Relaxed structures: Ge3Sb2Se3Te3

In Ge3Sb2Se3Te3, one Ge atom in 9 (site 2 of 3) was replaced by Cu or In. All runs used one cell of 33 atoms, in which the atoms and the lattice relaxed.

Ge3Sb2Se3Te3 (Cm), relaxed in r2SCAN+rVV10:
{"group": "Cm", "cell": {"a": 7.048, "b": 4.069, "c": 20.9, "beta": 96.49}, "sites": [["Ge", "2a", 0.0435, 0.5, 0.6306], ["Ge", "2a", 0.2645, 0, 0.794], ["Ge", "2a", 0.3538, 0, 0.0604], ["Sb", "2a", 0.0849, 0, 0.2559], ["Sb", "2a", 0.3192, 0.5, 0.4568], ["Se", "2a", 0.1177, 0.5, 0.8531], ["Se", "2a", 0.1777, 0, 0.5324], ["Se", "2a", 0.397, 0.5, 0.6904], ["Te", "2a", 0.2226, 0.5, 0.1692], ["Te", "2a", 0.4531, 0, 0.3595], ["Te", "2a", 0.4971, 0.5, 0.9908]]}

Ge3Sb2Se3Te3 (Cm), relaxed in rVV10:
{"group": "Cm", "cell": {"a": 7.226, "b": 4.176, "c": 21.173, "beta": 96.51}, "sites": [["Ge", "2a", 0.1482, 0.5, 0.9441], ["Ge", "2a", 0.2339, 0.5, 0.2023], ["Ge", "2a", 0.4556, 0, 0.3675], ["Sb", "2a", 0.1811, 0, 0.5435], ["Sb", "2a", 0.4151, 0.5, 0.7451], ["Se", "2a", 0.1024, 0, 0.3074], ["Se", "2a", 0.3229, 0.5, 0.4684], ["Se", "2a", 0.3808, 0, 0.1429], ["Te", "2a", 0.0048, 0, 0.0138], ["Te", "2a", 0.0471, 0.5, 0.641], ["Te", "2a", 0.2771, 0, 0.831]]}

Cu substituting for Ge (site 2 of 3) in Ge3Sb2Se3Te3 (Cm), 1 in 9, relaxed in r2SCAN+rVV10:
33
Lattice="6.0755 -3.5077 -0.0006 6.0736 3.5044 -0.0003 -2.0265 1.17 20.7523" pbc="T T T"
Te 4.068 0.011 0.275
Te 8.078 0.01 0.273
Te 6.072 3.483 0.275
Se 6.075 -1.216 3.081
Se 2.065 -1.147 3.081
Se 4.009 2.36 3.079
Cu 6.072 1.168 3.408
Ge 4.05 -2.339 4.236
Ge 2.024 1.168 4.236
Se 0.002 0.018 6.416
Se 4.035 -0.012 6.415
Se 8.116 -0.012 6.416
Ge 2.044 -1.16 7.656
Ge 6.076 -1.191 7.656
Ge 4.033 2.346 7.656
Se 2.027 1.169 9.71
Se 6.074 1.167 9.732
Se 10.124 1.164 9.709
Sb 4.05 -0.001 11.286
Sb 8.098 -0.001 11.285
Sb 6.073 3.504 11.286
Te 2.024 -1.169 13.332
Te 6.074 -1.17 13.332
Te 4.049 2.336 13.33
Sb 4.048 -2.338 15.476
Sb 2.023 1.169 15.477
Sb 6.072 1.168 15.459
Te 4.05 0 17.287
Te 8.093 0.002 17.287
Te 6.073 3.504 17.287
Ge 4.046 2.338 19.543
Ge 2.024 -1.167 19.591
Ge 6.073 -1.17 19.59

Cu substituting for Ge (site 2 of 3) in Ge3Sb2Se3Te3 (Cm), 1 in 9, relaxed in rVV10:
33
Lattice="6.2288 -3.5962 -0.0005 6.227 3.593 -0.0002 -2.0774 1.1994 21.095" pbc="T T T"
Te 4.165 0.006 0.356
Te 8.291 0.005 0.355
Te 6.228 3.578 0.356
Se 2.093 -1.19 3.069
Se 6.229 -1.219 3.069
Se 4.134 2.405 3.068
Cu 6.226 1.197 3.447
Ge 4.153 -2.398 4.25
Ge 2.076 1.197 4.25
Se 0.001 0.023 6.473
Se 4.133 -0.013 6.473
Se 8.323 -0.013 6.473
Ge 2.091 -1.19 7.736
Ge 6.228 -1.217 7.735
Ge 4.136 2.404 7.734
Se 2.076 1.199 9.895
Se 6.225 1.198 9.911
Se 10.378 1.194 9.894
Sb 4.152 -0.001 11.478
Sb 8.3 0 11.478
Sb 6.227 3.592 11.478
Te 2.075 -1.198 13.561
Te 6.227 -1.2 13.56
Te 4.15 2.396 13.559
Sb 2.075 1.199 15.745
Sb 6.225 1.198 15.731
Sb 10.378 1.195 15.745
Te 0 0 17.568
Te 4.152 -0.001 17.567
Te 8.298 0.001 17.567
Ge 2.076 -1.199 19.99
Ge 6.228 -1.2 19.99
Ge 4.151 2.396 19.954

In substituting for Ge (site 2 of 3) in Ge3Sb2Se3Te3 (Cm), 1 in 9, relaxed in r2SCAN+rVV10:
33
Lattice="6.1108 -3.528 0.0031 6.1112 3.5288 0.0015 -2.0292 1.1716 20.8106" pbc="T T T"
Te 4.074 0.002 0.159
Te 8.144 0.003 0.158
Te 6.109 3.528 0.159
Se 6.111 -1.272 3.093
Se 2.12 -1.128 3.092
Se 3.983 2.405 3.084
In 6.102 1.182 4.285
Ge 4.071 -2.351 4.368
Ge 2.035 1.178 4.366
Se 8.066 0.048 6.442
Se 4.179 0.058 6.433
Se 6.114 3.409 6.433
Ge 6.116 -1.066 7.743
Ge 4.166 2.299 7.739
Ge 8.055 2.293 7.743
Se 6.126 1.168 9.616
Se 4.082 -2.353 9.743
Se 2.042 1.17 9.741
Sb 0.006 0.016 11.305
Sb 4.063 -0.012 11.306
Sb 8.169 -0.012 11.308
Te 2.045 -1.179 13.315
Te 6.117 -1.182 13.317
Te 4.079 2.349 13.321
Sb 4.08 -2.356 15.476
Sb 2.043 1.173 15.475
Sb 6.117 1.173 15.504
Te 0.004 0 17.289
Te 4.076 -0.004 17.29
Te 8.159 -0.006 17.292
Ge 2.043 -1.18 19.521
Ge 6.117 -1.179 19.523
Ge 4.08 2.349 19.516

In substituting for Ge (site 2 of 3) in Ge3Sb2Se3Te3 (Cm), 1 in 9, relaxed in rVV10:
33
Lattice="6.2832 -3.6276 0.0003 6.2829 3.627 0.0002 -2.0936 1.2087 21.0071" pbc="T T T"
Te -0.001 0.007 0.27
Te 4.182 -0.003 0.27
Te 8.382 -0.003 0.265
Se 6.284 -1.329 3.002
Se 2.198 -1.15 3.002
Se 4.087 2.477 3.001
In 6.283 1.209 4.165
Ge 4.19 -2.419 4.314
Ge 2.095 1.208 4.314
Se 4.242 0.031 6.478
Se 8.326 0.029 6.478
Se 6.282 3.565 6.478
Ge 6.284 -1.173 7.759
Ge 4.219 2.4 7.76
Ge 8.346 2.399 7.759
Se 6.286 1.207 9.809
Se 4.189 -2.417 9.853
Se 2.093 1.208 9.852
Sb 0 0.006 11.418
Sb 4.183 -0.004 11.418
Sb 8.384 -0.004 11.417
Te 2.095 -1.21 13.461
Te 6.285 -1.21 13.461
Te 4.19 2.417 13.466
Sb 4.189 -2.418 15.638
Sb 2.094 1.209 15.638
Sb 6.284 1.208 15.649
Te 4.189 0.004 17.444
Te 8.385 -0.005 17.443
Te 6.279 3.625 17.444
Ge 2.096 -1.208 19.807
Ge 6.283 -1.211 19.807
Ge 4.187 2.419 19.818
